Computed properties of VSn2NbSe8 (P2/m)

This crystal was built from VSn2NbS8 (P2/m; itself made from SnS2 by substitution) by replacing S by Se.

Method
PBE+D3(BJ): plane-wave DFT (VASP), gave the structure

Computing times, on virtual CPUs of a shared server
Method | k-points | One run
PBE+D3(BJ) (VASP) | 5×9×3 | 3 min on 16 CPUs
One run is the wall time to compute the 12-atom cell from scratch, at fixed geometry with those k-points, plus any analysis of its bands, orbitals and charges, which differs between methods.

The density of states is a broadened average over interpolated bands, and can be 20% or more from the value at the Fermi level itself. The spins were started parallel, and another order may lie lower.

Structure
The crystal is monoclinic (P2/m). Its primitive cell in extended XYZ format, in Å:
12
Lattice="6.3215 0 -0.0009 0 3.6625 0 -0.0014 0 11.9296" pbc="T T T"
Se 2.111 0 1.654
Se 1.09 1.831 4.428
Se 2.143 0 7.443
Se 1.051 1.831 10.272
Se 5.27 1.831 1.657
Se 4.177 0 4.486
Se 5.231 1.831 7.501
Se 4.209 0 10.275
V 3.16 1.831 5.964
Nb -0.001 0 5.965
Sn 0 0 0
Sn 3.161 1.831 0

Properties
Property | PBE+D3(BJ)
Formation energy (eV/atom) | −0.490
Spin moment per atom (μB) | 0.14
Volume per atom (Å³) | 23.02
Density of states within 0.4 eV of E_F (states/eV per atom) | 0.39

It has no band gap in PBE+D3(BJ), and the states at the Fermi level are mainly V d and Se p.